Ti3TaS2Te5Se (Pm)

Ti3TaS2Te5Se was modelled from Hf3TaS2Se6 (P2/m; itself made from HfSe2 by substitution) by replacing 83.3% of the Se by Te in an ordered pattern, then replacing Hf by Ti.

The geometry is from r2SCAN+D3(BJ) (our DFT code, 500 eV cutoff) under symmetry constraints. Single-point runs followed with the hybrid HSE06+D3(BJ) (our DFT code) and TPSS (VASP). Values from rVV10 (our DFT code) follow a separate relaxation.

Computing times, on virtual CPUs of a shared AMD EPYC server
Method | k-points | One run
r2SCAN+D3(BJ) (our DFT code) | 3×8×4 | 2.4 min on 1 CPU
r2SCAN+D3(BJ) (VASP) | 3×8×4 | not given
rVV10 (our DFT code) | 3×8×4 | 94 s on 1 CPU
TPSS (VASP) | 3×8×4 | not given
mBEEF (VASP) | 3×8×4 | not given
HSE06+D3(BJ) (our DFT code) | 3×8×4 | 2 min on 6 CPUs
HSE12s (our DFT code) | 3×8×4 | 1.8 min on 6 CPUs
One run is the wall time to compute the 12-atom cell from scratch, at fixed geometry with those k-points, plus any analysis of its bands, orbitals and charges, which differs between methods.

The formation energy's elemental references include the S8 molecule. HSE06+D3(BJ) tends to make a metal's bands too wide and its moments too large, so a GGA is often nearer to measurement. The density of states is a broadened average over interpolated bands, and can be 20% or more from the value at the Fermi level itself.

The crystal is monoclinic (Pm). Its primitive cell in POSCAR format:
Ti3TaS2Te5Se
1.0
9.3321 -0.2065 0
0 0 3.5994
0.2524 -8.9329 0
S Te Se Ti Ta
2 5 1 3 1
Direct
0.0192 0 0.6871
0.9868 0 0.3141
0.2968 0.5 0.4763
0.4653 0 0.7784
0.1966 0.5 0.028
0.7964 0.5 0.9749
0.71 0.5 0.5207
0.5206 0 0.2111
0.7695 0 0.7425
0.2387 0 0.2566
0.0042 0.5 0.4991
0.4959 0.5 0.0112

Method | Formation energy (eV/atom) | Volume per atom (Å³) | Density of states within 0.4 eV of E_F (states/eV per atom)
r2SCAN+D3(BJ) | −0.956 | 24.99 | 0.49
HSE06+D3(BJ) | n/a | n/a | 0.39
rVV10 | −0.790 | 25.81 | 0.56
TPSS | n/a | n/a | 0.53

It has no band gap in r2SCAN+D3(BJ). It has none in HSE06+D3(BJ) or HSE12s either.